Relaxed structures: WMoRu2

In WMoRu2, every Ru atom was replaced by Co, Ni or Pt. Each began in the structure of WMoRu2, and the atoms and the lattice relaxed within its symmetry.

WMoRu2 (P4/mmm), relaxed in LDA (GPAW):
{"group": "P4/mmm", "cell": {"a": 2.733, "c": 7.567}, "sites": [["Mo", "1b", 0, 0, 0.5], ["Ru", "2h", 0.5, 0.5, 0.2506], ["W", "1a", 0, 0, 0]]}

WMoRu2 (P4/mmm), relaxed in rMS-RPBEl (VASP):
{"group": "P4/mmm", "cell": {"a": 2.766, "c": 7.646}, "sites": [["Mo", "1b", 0, 0, 0.5], ["Ru", "2h", 0.5, 0.5, 0.2499], ["W", "1a", 0, 0, 0]]}

WMoRu2 (P4/mmm), relaxed in MS2 (VASP):
{"group": "P4/mmm", "cell": {"a": 2.765, "c": 7.629}, "sites": [["Mo", "1b", 0, 0, 0.5], ["Ru", "2h", 0.5, 0.5, 0.2498], ["W", "1a", 0, 0, 0]]}

WMoCo2 (P4/mmm), relaxed in PBEsol (VASP):
{"group": "P4/mmm", "cell": {"a": 2.63, "c": 7.296}, "sites": [["Co", "2h", 0.5, 0.5, 0.2502], ["Mo", "1b", 0, 0, 0.5], ["W", "1a", 0, 0, 0]]}

WMoCo2 (P4/mmm), relaxed in LDA (GPAW):
{"group": "P4/mmm", "cell": {"a": 2.608, "c": 7.24}, "sites": [["Co", "2h", 0.5, 0.5, 0.2501], ["Mo", "1b", 0, 0, 0.5], ["W", "1a", 0, 0, 0]]}

WMoCo2 (P4/mmm), relaxed in rMS-RPBEl (VASP):
{"group": "P4/mmm", "cell": {"a": 2.636, "c": 7.344}, "sites": [["Co", "2h", 0.5, 0.5, 0.2496], ["Mo", "1b", 0, 0, 0.5], ["W", "1a", 0, 0, 0]]}

WMoCo2 (P4/mmm), relaxed in MS2 (VASP):
{"group": "P4/mmm", "cell": {"a": 2.629, "c": 7.33}, "sites": [["Co", "2h", 0.5, 0.5, 0.2494], ["Mo", "1b", 0, 0, 0.5], ["W", "1a", 0, 0, 0]]}

WMoNi2 (P4/mmm), relaxed in PBEsol (VASP):
{"group": "P4/mmm", "cell": {"a": 2.635, "c": 7.414}, "sites": [["Mo", "1b", 0, 0, 0.5], ["Ni", "2h", 0.5, 0.5, 0.2482], ["W", "1a", 0, 0, 0]]}

WMoNi2 (P4/mmm), relaxed in LDA (GPAW):
{"group": "P4/mmm", "cell": {"a": 2.61, "c": 7.355}, "sites": [["Mo", "1b", 0, 0, 0.5], ["Ni", "2h", 0.5, 0.5, 0.2482], ["W", "1a", 0, 0, 0]]}

WMoNi2 (P4/mmm), relaxed in rMS-RPBEl (VASP):
{"group": "P4/mmm", "cell": {"a": 2.642, "c": 7.455}, "sites": [["Mo", "1b", 0, 0, 0.5], ["Ni", "2h", 0.5, 0.5, 0.2473], ["W", "1a", 0, 0, 0]]}

WMoNi2 (P4/mmm), relaxed in MS2 (VASP):
{"group": "P4/mmm", "cell": {"a": 2.635, "c": 7.417}, "sites": [["Mo", "1b", 0, 0, 0.5], ["Ni", "2h", 0.5, 0.5, 0.2474], ["W", "1a", 0, 0, 0]]}

WMoPt2 (P4/mmm), relaxed in LDA (GPAW):
{"group": "P4/mmm", "cell": {"a": 2.686, "c": 8.144}, "sites": [["Mo", "1b", 0, 0, 0.5], ["Pt", "2h", 0.5, 0.5, 0.2488], ["W", "1a", 0, 0, 0]]}

WMoPt2 (P4/mmm), relaxed in rMS-RPBEl (VASP):
{"group": "P4/mmm", "cell": {"a": 2.705, "c": 8.235}, "sites": [["Mo", "1b", 0, 0, 0.5], ["Pt", "2h", 0.5, 0.5, 0.2482], ["W", "1a", 0, 0, 0]]}

WMoPt2 (P4/mmm), relaxed in MS2 (VASP):
{"group": "P4/mmm", "cell": {"a": 2.7, "c": 8.228}, "sites": [["Mo", "1b", 0, 0, 0.5], ["Pt", "2h", 0.5, 0.5, 0.2481], ["W", "1a", 0, 0, 0]]}

WMoNi2 (P4/mmm), held on the lattice of WMoRu2, relaxed in r2SCAN (VASP):
{"group": "P4/mmm", "cell": {"a": 2.772, "c": 7.653}, "sites": [["Mo", "1b", 0, 0, 0.5], ["Ni", "2h", 0.5, 0.5, 0.2456], ["W", "1a", 0, 0, 0]]}

WMoNi2 (P4/mmm), held on the lattice of WMoRu2, relaxed in PBEsol (VASP):
{"group": "P4/mmm", "cell": {"a": 2.754, "c": 7.62}, "sites": [["Mo", "1b", 0, 0, 0.5], ["Ni", "2h", 0.5, 0.5, 0.2459], ["W", "1a", 0, 0, 0]]}

WMoNi2 (P4/mmm), held on the lattice of WMoRu2, relaxed in LDA (GPAW):
{"group": "P4/mmm", "cell": {"a": 2.733, "c": 7.567}, "sites": [["Mo", "1b", 0, 0, 0.5], ["Ni", "2h", 0.5, 0.5, 0.2455], ["W", "1a", 0, 0, 0]]}

WMoNi2 (P4/mmm), held on the lattice of WMoRu2, relaxed in rMS-RPBEl (VASP):
{"group": "P4/mmm", "cell": {"a": 2.766, "c": 7.646}, "sites": [["Mo", "1b", 0, 0, 0.5], ["Ni", "2h", 0.5, 0.5, 0.2451], ["W", "1a", 0, 0, 0]]}

WMoNi2 (P4/mmm), held on the lattice of WMoRu2, relaxed in MS2 (VASP):
{"group": "P4/mmm", "cell": {"a": 2.765, "c": 7.629}, "sites": [["Mo", "1b", 0, 0, 0.5], ["Ni", "2h", 0.5, 0.5, 0.2449], ["W", "1a", 0, 0, 0]]}
